Relaxed structures: Sc3NiSi3

Biaxial strain was applied to Sc3NiSi3 in the (001) plane. Positive strain is tensile. Indices refer to the conventional cell of the ordered crystal (C2/m). The atoms and the rest of the lattice relaxed, so that the only stress is the imposed one.

Sc3NiSi3 (C2/m), relaxed in PBEsol (GPAW):
{"group": "C2/m", "cell": {"a": 9.729, "b": 3.945, "c": 12.692, "beta": 110.18}, "sites": [["Ni", "4i", 0.2435, 0, 0.4039], ["Sc", "4i", 0.0251, 0.5, 0.3791], ["Sc", "4i", 0.1004, 0.5, 0.9208], ["Sc", "4i", 0.2425, 0.5, 0.2265], ["Si", "4i", 0.0385, 0, 0.2371], ["Si", "4i", 0.1183, 0, 0.0756], ["Si", "4i", 0.1337, 0, 0.5456]]}

Sc3NiSi3 (C2/m), -3% biaxial strain in the (001) plane, relaxed in PBEsol (GPAW):
{"group": "C2/m", "cell": {"a": 9.437, "b": 3.826, "c": 12.879, "beta": 109.17}, "sites": [["Ni", "4i", 0.2401, 0, 0.3966], ["Sc", "4i", 0.0264, 0.5, 0.3793], ["Sc", "4i", 0.1021, 0.5, 0.9218], ["Sc", "4i", 0.243, 0.5, 0.228], ["Si", "4i", 0.0345, 0, 0.2342], ["Si", "4i", 0.1169, 0, 0.0756], ["Si", "4i", 0.1357, 0, 0.5439]]}

Sc3NiSi3 (C2/m), -4.5% biaxial strain in the (001) plane, relaxed in PBEsol (GPAW):
{"group": "C2/m", "cell": {"a": 9.291, "b": 3.767, "c": 12.998, "beta": 108.67}, "sites": [["Ni", "4i", 0.2382, 0, 0.3923], ["Sc", "4i", 0.0259, 0.5, 0.3789], ["Sc", "4i", 0.103, 0.5, 0.9226], ["Sc", "4i", 0.2431, 0.5, 0.2287], ["Si", "4i", 0.0326, 0, 0.2325], ["Si", "4i", 0.1162, 0, 0.0755], ["Si", "4i", 0.1375, 0, 0.5421]]}

Sc3NiSi3 (C2/m), -4.5% biaxial strain in the (001) plane, other dimensions held, relaxed in PBEsol (GPAW):
{"group": "C2/m", "cell": {"a": 9.291, "b": 3.767, "c": 12.626, "beta": 109.34}, "sites": [["Ni", "4i", 0.2394, 0, 0.397], ["Sc", "4i", 0.0245, 0.5, 0.3781], ["Sc", "4i", 0.1025, 0.5, 0.9219], ["Sc", "4i", 0.2427, 0.5, 0.2276], ["Si", "4i", 0.0331, 0, 0.2335], ["Si", "4i", 0.1172, 0, 0.0754], ["Si", "4i", 0.135, 0, 0.5442]]}
